Relaxed structures: Lu3RhNi2

In Lu3RhNi2, a fraction x of the Rh atoms was replaced by Co. Every composition used one cell of 12 atoms with 2 of these sites, and the atoms and the lattice relaxed.

Lu3RhNi2 (P4/mmm), relaxed in r2SCAN:
{"group": "P4/mmm", "cell": {"a": 3.276, "c": 9.991}, "sites": [["Lu", "1a", 0, 0, 0], ["Lu", "2g", 0, 0, 0.3289], ["Ni", "2h", 0.5, 0.5, 0.1638], ["Rh", "1d", 0.5, 0.5, 0.5]]}

Lu6CoRhNi4 (I4/mmm), spin-polarized, relaxed in PBEsol:
{"group": "I4/mmm", "cell": {"a": 4.588, "c": 19.634}, "sites": [["Co", "2b", 0, 0, 0.5], ["Lu", "4d", 0, 0.5, 0.25], ["Lu", "8g", 0, 0.5, 0.0839], ["Ni", "4e", 0, 0, 0.1682], ["Ni", "4e", 0, 0, 0.3331], ["Rh", "2a", 0, 0, 0]]}

Lu6CoRhNi4 (I4/mmm), spin-polarized, relaxed in HSE06 (doubtful):
{"group": "I4/mmm", "cell": {"a": 4.751, "c": 20.042}, "sites": [["Co", "2b", 0, 0, 0.5], ["Lu", "4d", 0, 0.5, 0.25], ["Lu", "8g", 0, 0.5, 0.0823], ["Ni", "4e", 0, 0, 0.1684], ["Ni", "4e", 0, 0, 0.3326], ["Rh", "2a", 0, 0, 0]]}

Lu3CoNi2 (P4/mmm), spin-polarized, relaxed in r2SCAN:
{"group": "P4/mmm", "cell": {"a": 3.3, "c": 9.705}, "sites": [["Co", "1d", 0.5, 0.5, 0.5], ["Lu", "1a", 0, 0, 0], ["Lu", "2g", 0, 0, 0.3336], ["Ni", "2h", 0.5, 0.5, 0.1631]]}

Lu3CoNi2 (P4/mmm), spin-polarized, relaxed in PBEsol:
{"group": "P4/mmm", "cell": {"a": 3.231, "c": 9.722}, "sites": [["Co", "1d", 0.5, 0.5, 0.5], ["Lu", "1a", 0, 0, 0], ["Lu", "2g", 0, 0, 0.3357], ["Ni", "2h", 0.5, 0.5, 0.1663]]}

Lu3CoNi2 (P4/mmm), spin-polarized, relaxed in HSE06 (doubtful):
{"group": "P4/mmm", "cell": {"a": 3.349, "c": 10.021}, "sites": [["Co", "1d", 0.5, 0.5, 0.5], ["Lu", "1a", 0, 0, 0], ["Lu", "2g", 0, 0, 0.3367], ["Ni", "2h", 0.5, 0.5, 0.1623]]}
